Relaxed structures: W4Mo

Films of W4Mo with (010) faces were cut to different thicknesses. Each has the bulk's composition, and bare surfaces. Indices refer to the conventional cell of the ordered crystal (Fmmm). On the cubic axes of the simpler crystal in which Mo and W aren't told apart, (010) is of the type {110}. The in-plane lattice was held at the bulk's, and all atoms relaxed.

W4Mo (Fmmm), relaxed in PBE (VASP):
{"group": "Fmmm", "cell": {"a": 3.18, "b": 4.494, "c": 22.52}, "sites": [["Mo", "4a", 0, 0, 0], ["W", "8i", 0, 0, 0.1998], ["W", "8i", 0, 0, 0.4003]]}

The (010) surface of W4Mo (Fmmm), 4.5 Å film, relaxed in PBE (VASP):
10
Lattice="11.3715 0 0 -0.4447 3.1489 0 0 0 15.2473" pbc="T T F"
W 2.261 0.319 6.605
W 6.669 0.942 6.571
Mo -0.222 1.574 6.633
W 4.258 2.207 6.571
W 8.666 2.83 6.605
Mo 0 0 8.615
W 8.888 1.255 8.642
W 2.039 1.894 8.642
W 4.48 0.633 8.676
W 6.447 2.516 8.676

The (010) surface of W4Mo (Fmmm), 6.7 Å film, relaxed in PBE (VASP):
15
Lattice="11.3715 0 0 -0.4447 3.1489 0 0 0 17.4945" pbc="T T F"
W 2.227 0.314 6.575
W 6.693 0.945 6.57
Mo -0.222 1.574 6.587
W 4.234 2.204 6.57
W 8.7 2.834 6.575
Mo 0 0 8.747
W 4.458 0.63 8.747
W 8.923 1.26 8.747
W 2.004 1.889 8.747
W 6.469 2.519 8.747
W 2.227 0.314 10.92
W 6.693 0.945 10.924
Mo -0.222 1.574 10.907
W 4.234 2.204 10.924
W 8.7 2.834 10.92

The (010) surface of W4Mo (Fmmm), 9.0 Å film, relaxed in PBE (VASP):
20
Lattice="11.3715 0 0 -0.4447 3.1489 0 0 0 19.7418" pbc="T T F"
W 2.232 0.315 6.575
W 6.691 0.945 6.564
Mo -0.222 1.574 6.577
W 4.235 2.204 6.564
W 8.694 2.834 6.575
Mo 0 0 8.736
W 4.458 0.63 8.74
W 8.924 1.26 8.743
W 2.003 1.889 8.743
W 6.469 2.519 8.74
W 2.225 0.314 10.999
W 6.691 0.945 11.002
Mo -0.222 1.574 11.006
W 4.236 2.204 11.002
W 8.702 2.835 10.999
Mo 0 0 13.165
W 4.458 0.63 13.178
W 8.917 1.259 13.167
W 2.01 1.89 13.167
W 6.469 2.519 13.178
